Relaxed structures: Ta2NbN3

In Ta2NbN3, every Nb atom was replaced by V, Ru or W. Each began in the structure of Ta2NbN3, and the atoms and the lattice relaxed within its symmetry.

Ta2NbN3 (P-6), relaxed in TPSS (VASP):
{"group": "P-6", "cell": {"a": 5.225, "c": 2.924}, "sites": [["N", "3j", 0.06, 0.3362, 0], ["Nb", "1b", 0, 0, 0.5], ["Ta", "1d", "1/3", "2/3", 0.5], ["Ta", "1e", "2/3", "1/3", 0]]}

Ta2VN3 (P-6), relaxed in r2SCAN (VASP):
{"group": "P-6", "cell": {"a": 5.114, "c": 2.839}, "sites": [["N", "3j", 0.0584, 0.3267, 0], ["Ta", "1d", "1/3", "2/3", 0.5], ["Ta", "1e", "2/3", "1/3", 0], ["V", "1b", 0, 0, 0.5]]}

Ta2RuN3 (P-6), unstable to distortion according to a learned potential, relaxed in r2SCAN (VASP):
{"group": "P-6", "cell": {"a": 5.153, "c": 2.959}, "sites": [["N", "3j", 0.0586, 0.3441, 0], ["Ru", "1b", 0, 0, 0.5], ["Ta", "1d", "1/3", "2/3", 0.5], ["Ta", "1e", "2/3", "1/3", 0]]}

Ta2WN3 (P-6), relaxed in r2SCAN (VASP):
{"group": "P-6", "cell": {"a": 5.182, "c": 2.903}, "sites": [["N", "3j", 0.0574, 0.3317, 0], ["Ta", "1d", "1/3", "2/3", 0.5], ["Ta", "1e", "2/3", "1/3", 0], ["W", "1b", 0, 0, 0.5]]}

Ta2WN3 (P-6), relaxed in TPSS (VASP):
{"group": "P-6", "cell": {"a": 5.189, "c": 2.92}, "sites": [["N", "3j", 0.0591, 0.3318, 0], ["Ta", "1d", "1/3", "2/3", 0.5], ["Ta", "1e", "2/3", "1/3", 0], ["W", "1b", 0, 0, 0.5]]}

Ta2WN3 (P-6), held on the lattice of Ta2NbN3, relaxed in r2SCAN (VASP):
{"group": "P-6", "cell": {"a": 5.215, "c": 2.916}, "sites": [["N", "3j", 0.0566, 0.3319, 0], ["Ta", "1d", "1/3", "2/3", 0.5], ["Ta", "1e", "2/3", "1/3", 0], ["W", "1b", 0, 0, 0.5]]}
